Relaxed structures: CdHg2Te3

In CdHg2Te3, one Hg atom in 8 (site 2 of 3) was replaced by Zn or In. All runs used one cell of 24 atoms, in which the atoms and the lattice relaxed.

CdHg2Te3 (P2), relaxed in LDA (VASP):
{"group": "P2", "cell": {"a": 6.454, "b": 6.453, "c": 10.169, "beta": 108.5}, "sites": [["Cd", "2e", 0.3334, 0.0001, 0.6666], ["Hg", "1a", 0, 0.9999, 0], ["Hg", "1c", 0.5, 0.5, 0], ["Hg", "2e", 0.1668, 0.5, 0.3336], ["Te", "1b", 0, 0.2483, 0.5], ["Te", "1d", 0.5, 0.7517, 0.5], ["Te", "2e", 0.167, 0.7506, 0.8328], ["Te", "2e", 0.3341, 0.2494, 0.1672]]}

Zn substituting for Hg (site 2 of 3) in CdHg2Te3 (P2), 1 in 8, relaxed in LDA (VASP):
24
Lattice="6.4092 -0.0022 6.4116 -6.4092 0.0022 6.4116 3.2079 -9.6008 0" pbc="T T T"
Te 1.598 -7.992 1.596
Te 1.675 -1.514 1.683
Hg 3.252 -6.442 3.215
Hg 0.044 -3.224 3.198
Hg -3.205 0.001 3.212
Zn 3.205 -0.001 3.205
Te 4.893 -8.103 4.741
Te 4.725 -1.5 4.741
Te -1.605 -7.978 4.801
Te 1.628 -4.848 4.831
Te -1.596 -1.621 4.801
Hg 3.201 -9.594 6.415
Cd 0.014 -6.437 6.446
Cd 6.4 -6.429 6.375
Cd -3.215 -3.161 6.446
Cd 3.218 -3.174 6.375
Hg -6.402 -0.005 6.415
Te -1.601 -4.799 8.001
Te 4.809 -4.801 7.977
Te 1.61 -1.609 8.008
Te 1.533 -8.087 8.095
Hg 3.164 -6.376 9.609
Hg -0.044 -3.159 9.626
Te 1.58 -4.753 11.242

In substituting for Hg (site 2 of 3) in CdHg2Te3 (P2), 1 in 8, relaxed in LDA (VASP):
24
Lattice="6.488 -0.0036 6.478 -6.488 0.0036 6.478 3.2494 -9.6788 0" pbc="T T T"
Te 1.606 -8.057 1.617
Te 1.591 -1.636 1.613
Hg 3.232 -6.434 3.206
Hg -0.014 -3.287 3.275
Hg -3.244 0.002 3.25
Te 4.844 -8.057 4.869
Te -1.604 -8.042 4.851
Te 1.639 -4.861 4.887
Te -1.634 -1.633 4.851
Te 4.894 -1.625 4.869
Hg -3.229 -9.61 6.48
Cd -0.004 -6.458 6.483
Cd 6.499 -6.457 6.475
Cd -3.235 -3.218 6.483
Cd 3.239 -3.225 6.475
Hg -0.01 -0.065 6.48
Te 1.659 -8.043 8.091
Te -1.619 -4.838 8.074
Te 4.869 -4.841 8.059
Te 1.643 -1.622 8.095
Hg 0.017 -3.245 9.684
In -3.244 0.002 9.711
Hg 3.263 -6.392 9.753
Te 1.611 -4.818 11.365
